Relaxed structures: In3AlSb4

In In3AlSb4, every Sb atom was replaced by P or As. Each began in the structure of In3AlSb4, and the atoms and the lattice relaxed within its symmetry.

In3AlSb4 (Amm2), relaxed in PBE (VASP):
{"group": "Amm2", "cell": {"a": 4.618, "b": 9.244, "c": 13.061}, "sites": [["Al", "2b", 0.5, 0, 0.5002], ["In", "2b", 0.5, 0, 0.9991], ["In", "4d", 0, 0.2489, 0.75], ["Sb", "2a", 0, 0, 0.1252], ["Sb", "2a", 0, 0, 0.6165], ["Sb", "4e", 0.5, 0.241, 0.3795]]}

In3AlAs4 (Amm2), held on the lattice of In3AlSb4, relaxed in PBE (VASP):
{"group": "Amm2", "cell": {"a": 4.618, "b": 9.244, "c": 13.061}, "sites": [["Al", "2b", 0.5, 0, 0.4982], ["As", "2a", 0, 0, 0.125], ["As", "2a", 0, 0, 0.615], ["As", "4e", 0.5, 0.2395, 0.3804], ["In", "2b", 0.5, 0, 0.0008], ["In", "4d", 0, 0.2484, 0.2501]]}
